Relaxed structures: CaSc2O4

In CaSc2O4, one O atom in 16 was replaced by S or Se. All runs used one cell of 28 atoms, in which the atoms and the lattice relaxed.

CaSc2O4 (I41/amd), relaxed in HSE06 (VASP):
{"group": "I4_1/amd", "origin": 2, "cell": {"a": 6.422, "c": 9.088}, "sites": [["Ca", "4a", 0, 0.25, 0.875], ["O", "16h", 0, 0.0326, 0.2664], ["Sc", "8d", 0, 0, 0.5]]}

CaSc2O4 (started in I41/amd), relaxed in PBEsol (Quantum ESPRESSO):
{"group": "Fd-3m", "origin": 2, "cell": {"a": 9.022}, "sites": [["Ca", "8b", 0.125, 0.125, 0.625], ["O", "32e", 0.0161, 0.0161, 0.2339], ["Sc", "16c", 0, 0, 0]]}

S substituting for O in CaSc2O4 (I41/amd), 1 in 16, relaxed in HSE06 (VASP):
28
Lattice="0.011 -4.567 -4.567 0 -4.5953 4.5953 -9.1735 0.0109 0.0109" pbc="T T T"
O -0.908 -3.616 -3.616
Sc -7.982 -3.42 -3.42
Sc -1.097 -5.688 -3.295
O -5.733 -3.275 -3.275
O -3.253 -5.719 -3.139
Ca -2.756 -2.74 -2.74
Ca -6.86 -6.824 -2.229
O -7.801 -3.31 -1.298
O -5.866 -1.311 -1.311
O -1.247 -5.793 -1.198
S -1.263 -1.248 -1.248
Sc -1.097 -7.89 -1.092
O -3.253 -7.735 -1.124
Sc -3.441 -5.658 -1.063
Sc -5.726 -3.443 -1.111
Sc -7.92 -1.149 -1.149
O -5.565 -5.546 -0.951
O -3.624 -3.551 -0.88
Ca -4.519 -0.097 -0.097
Ca 0 -4.479 0.116
O -3.624 -5.475 1.045
O -8.149 -0.999 0.981
O -5.573 -3.541 1.054
Sc -5.726 -5.706 1.152
Sc -3.429 -3.392 1.204
O -7.801 -5.893 1.285
O -1.315 -3.196 1.399
O -8.149 -3.615 3.596

S substituting for O in CaSc2O4 (I41/amd), 1 in 16, relaxed in PBEsol (Quantum ESPRESSO):
28
Lattice="0.0097 -4.5308 -4.5308 0 -4.5626 4.5626 -9.101 0.0097 0.0097" pbc="T T T"
O -0.895 -3.581 -3.581
Sc -7.914 -3.4 -3.4
Sc -1.086 -5.641 -3.268
O -5.668 -3.254 -3.254
O -3.226 -5.654 -3.107
Ca -2.76 -2.742 -2.742
Ca -6.809 -6.767 -2.205
O -7.745 -3.298 -1.294
O -5.826 -1.304 -1.304
O -1.231 -5.745 -1.182
S -1.274 -1.248 -1.248
Sc -1.086 -7.83 -1.078
O -3.226 -7.67 -1.092
Sc -5.681 -3.417 -1.102
Sc -7.87 -1.147 -1.147
Sc -3.404 -5.606 -1.043
O -5.516 -5.505 -0.942
O -3.59 -3.507 -0.861
Ca -4.476 -0.111 -0.111
Ca -0.002 -4.441 0.121
O -8.083 -1.003 0.965
Sc -5.681 -5.664 1.146
O -3.59 -5.424 1.056
O -5.536 -3.51 1.052
Sc -3.406 -3.359 1.203
O -7.745 -5.857 1.264
O -1.31 -3.174 1.389
O -8.083 -3.597 3.559

S substituting for O in CaSc2O4 (I41/amd), 1 in 16, relaxed in r2SCAN (VASP):
28
Lattice="0.0108 -4.5679 -4.5679 0 -4.6017 4.6017 -9.1838 0.0108 0.0108" pbc="T T T"
O -0.9 -3.613 -3.613
Sc -7.983 -3.43 -3.43
Sc -1.096 -5.688 -3.295
O -5.719 -3.28 -3.28
O -3.253 -5.699 -3.127
Ca -2.784 -2.765 -2.765
Ca -6.871 -6.821 -2.219
O -7.811 -3.326 -1.307
O -5.883 -1.315 -1.315
S -1.281 -1.257 -1.257
O -1.241 -5.793 -1.192
Sc -7.943 -1.159 -1.159
Sc -1.096 -7.897 -1.087
O -3.253 -7.729 -1.097
Sc -5.732 -3.445 -1.109
Sc -3.433 -5.649 -1.047
O -5.561 -5.548 -0.946
O -3.626 -3.536 -0.866
Ca -4.518 -0.112 -0.112
Ca 0 -4.477 0.125
O -8.158 -1.012 0.972
O -3.626 -5.468 1.066
O -5.586 -3.539 1.063
Sc -5.732 -5.711 1.157
Sc -3.438 -3.384 1.217
O -7.811 -5.908 1.275
O -1.326 -3.198 1.404
O -8.158 -3.63 3.59

Se substituting for O in CaSc2O4 (I41/amd), 1 in 16, relaxed in HSE06 (VASP):
28
Lattice="-0.002 -4.5765 -4.5765 0 -4.6023 4.6023 -9.1908 -0.002 -0.002" pbc="T T T"
O -0.92 -3.627 -3.627
Sc -8.015 -3.432 -3.432
Sc -1.103 -5.688 -3.277
O -5.698 -3.288 -3.288
O -3.265 -5.695 -3.129
Ca -2.89 -2.853 -2.853
Ca -6.879 -6.837 -2.234
O -7.809 -3.332 -1.315
O -5.882 -1.328 -1.328
Se -1.331 -1.312 -1.312
O -1.25 -5.792 -1.19
Sc -7.919 -1.156 -1.156
Sc -1.103 -7.879 -1.086
O -3.265 -7.731 -1.092
Sc -3.455 -5.662 -1.06
Sc -5.741 -3.462 -1.122
O -5.581 -5.559 -0.957
O -3.643 -3.557 -0.878
Ca -4.503 -0.144 -0.144
Ca -0.011 -4.472 0.13
O -3.643 -5.48 1.045
O -8.157 -1.006 0.973
Sc -5.741 -5.724 1.141
O -5.58 -3.546 1.057
Sc -3.434 -3.405 1.198
O -7.809 -5.918 1.27
O -1.325 -3.184 1.418
O -8.157 -3.629 3.596

Se substituting for O in CaSc2O4 (I41/amd), 1 in 16, relaxed in PBEsol (Quantum ESPRESSO):
28
Lattice="-0.0056 -4.5402 -4.5402 0 -4.5694 4.5694 -9.1174 -0.0056 -0.0056" pbc="T T T"
O -0.911 -3.591 -3.591
Sc -7.949 -3.412 -3.412
Sc -1.094 -5.641 -3.25
O -5.636 -3.269 -3.269
O -3.24 -5.631 -3.099
Ca -2.894 -2.853 -2.853
Ca -6.83 -6.781 -2.212
O -7.754 -3.322 -1.313
O -5.841 -1.324 -1.324
Se -1.34 -1.311 -1.311
O -1.236 -5.744 -1.174
Sc -7.866 -1.153 -1.153
Sc -1.094 -7.82 -1.072
O -3.24 -7.668 -1.062
Sc -5.697 -3.438 -1.114
Sc -3.418 -5.611 -1.042
O -5.532 -5.52 -0.951
O -3.608 -3.515 -0.862
Ca -4.458 -0.16 -0.16
Ca -0.013 -4.434 0.135
O -8.09 -1.011 0.957
Sc -5.697 -5.684 1.132
O -3.608 -5.432 1.055
O -5.544 -3.517 1.052
O -7.754 -5.882 1.247
Sc -3.411 -3.374 1.196
O -1.321 -3.163 1.407
O -8.09 -3.613 3.558

Se substituting for O in CaSc2O4 (I41/amd), 1 in 16, relaxed in r2SCAN (VASP):
28
Lattice="-0.003 -4.5778 -4.5778 0 -4.6086 4.6086 -9.2025 -0.003 -0.003" pbc="T T T"
O -0.914 -3.624 -3.624
Sc -8.017 -3.442 -3.442
Sc -1.103 -5.689 -3.277
O -5.692 -3.295 -3.295
O -3.266 -5.678 -3.12
Ca -2.913 -2.872 -2.872
Ca -6.891 -6.835 -2.226
O -7.821 -3.349 -1.324
O -5.898 -1.334 -1.334
Se -1.346 -1.318 -1.318
O -1.247 -5.792 -1.183
Sc -7.94 -1.165 -1.165
Sc -1.103 -7.886 -1.08
O -3.266 -7.728 -1.07
Sc -5.749 -3.465 -1.121
Sc -3.448 -5.655 -1.046
O -5.579 -5.563 -0.954
O -3.646 -3.544 -0.867
Ca -4.502 -0.158 -0.158
Ca -0.01 -4.47 0.139
O -8.168 -1.019 0.964
Sc -5.749 -5.73 1.144
O -3.646 -5.475 1.064
O -5.595 -3.546 1.063
Sc -3.445 -3.398 1.211
O -7.821 -5.933 1.26
O -1.337 -3.186 1.423
O -8.168 -3.644 3.589
